Relaxed structures: Cu2ZnGeSe3Te

In Cu2ZnGeSe3Te, a fraction x of the Zn atoms was replaced by Be. Every composition used one cell of 16 atoms with 2 of these sites, and the atoms and the lattice relaxed.

Cu4BeZnGe2Se6Te2 (Pm), relaxed in PBEsol (VASP):
{"group": "Pm", "cell": {"a": 6.893, "b": 7.845, "c": 6.912, "beta": 109.86}, "sites": [["Be", "1a", 0.0235, 0, 0.5001], ["Cu", "2c", 0.004, 0.2271, 0.0062], ["Cu", "2c", 0.4957, 0.2583, 0.498], ["Ge", "1a", 0.4997, 0, 0.9797], ["Ge", "1b", 0.9959, 0.5, 0.4858], ["Se", "1a", 0.1231, 0, 0.848], ["Se", "1b", 0.6215, 0.5, 0.3727], ["Se", "2c", 0.131, 0.237, 0.3716], ["Se", "2c", 0.6393, 0.2466, 0.8623], ["Te", "1a", 0.6415, 0, 0.3819], ["Te", "1b", 0.1189, 0.5, 0.886], ["Zn", "1b", 0.5196, 0.5, 0.9983]]}

Cu2BeGeSe3Te (Cm), relaxed in r2SCAN (VASP):
{"group": "Cm", "cell": {"a": 7.846, "b": 7.732, "c": 6.913, "beta": 124.5}, "sites": [["Be", "2a", 0.4762, 0.5, 0.4774], ["Cu", "4b", 0.0022, 0.2345, 0.0023], ["Ge", "2a", 0.0018, 0.5, 0.4857], ["Se", "2a", 0.3776, 0.5, 0.727], ["Se", "4b", 0.3699, 0.2607, 0.2411], ["Te", "2a", 0.3583, 0, 0.7455]]}

Cu2BeGeSe3Te (Cm), relaxed in PBEsol (VASP):
{"group": "Cm", "cell": {"a": 7.823, "b": 7.699, "c": 6.858, "beta": 124.69}, "sites": [["Be", "2a", 0.4764, 0.5, 0.477], ["Cu", "4b", 0.0021, 0.2339, 0.0029], ["Ge", "2a", 0.0022, 0.5, 0.4858], ["Se", "2a", 0.382, 0.5, 0.7302], ["Se", "4b", 0.3682, 0.2632, 0.2382], ["Te", "2a", 0.357, 0, 0.7471]]}
